Crystal record: Mn5Co (P-62m)

The starting structure is a calculated one from the Alexandria database (agm003196865).

r2SCAN: meta-GGA DFT (VASP), gave the structure
PBEsol: plane-wave DFT (VASP), relaxed for itself
MACE-MPA-0: machine-learned potential, relaxed for itself

Computing times, on virtual CPUs of a shared Intel Xeon server
Method | k-points | One run
r2SCAN (VASP) | 10×10×9 | not given
PBEsol (VASP) | 10×10×9 | not given
rSCAN (Quantum ESPRESSO) | 10×10×9 | 5.5 min on 6 CPUs
r2SCAN-L (VASP) | 10×10×9 | not given
MACE-MPA-0 | n/a | under 1 s on 1 CPU
One run is the wall time to compute the 6-atom cell from scratch, at fixed geometry with those k-points, plus any analysis of its bands, orbitals and charges, which differs between methods.

The properties listed below are for a state with no moment on Co or Mn. The formation energy's elemental references include antiferromagnetic fcc Mn. Optical values are for the mean permittivity over polarisations, from direct transitions, broadened by 0.1 eV or more, and lack excitons, local fields and phonons. They have a k-mesh of their own (16×16×14), which can leave them a few per cent off. Free electrons have Gaussian fillings of 0.2 eV here, and an assumed damping of 0.1 eV. In tests on known metals, the reflectance of orange or red light was typically 5 points off, but up to 30 in coloured ones such as copper and gold. The k-mesh alone can make changes of about 3% in the density of states, so its trend here is hardly resolved. A review of the runs doubts the formation energy from r2SCAN (VASP) and r2SCAN-L (VASP), as a missing or small moment may come from starting with too little spin, or none.

The crystal is hexagonal (P-62m). Its primitive cell in extended XYZ format, in Å:
6
Lattice="0 2.1322 -3.6931 0 2.1322 3.6931 3.9209 0 0" pbc="T T T"
Mn 0 2.132 1.231
Mn 0 2.132 -1.231
Mn 1.96 0.707 -1.225
Mn 1.96 2.849 0
Mn 1.96 0.707 1.225
Co 0 0 0

Property | Method and value
Formation energy (eV/atom) | r2SCAN gives 0.456, PBEsol gives −0.060, MACE-MPA-0 gives −0.051
Volume per atom (Å³) | r2SCAN gives 10.29, PBEsol gives 10.19, MACE-MPA-0 gives 10.74
Reflectance at 589 nm (%) | r2SCAN gives 71.4, PBEsol gives 72.5
Refractive index at 589 nm | r2SCAN gives 4.99, PBEsol gives 4.95

It has no band gap in r2SCAN, and the states at the Fermi level are mainly Mn d. The force field MEAM disagrees on the volume per atom, giving 12.07 Å³.

At 0 K, PBEsol finds no imaginary vibration at the zone centre. In r2SCAN it is unstable against its elements.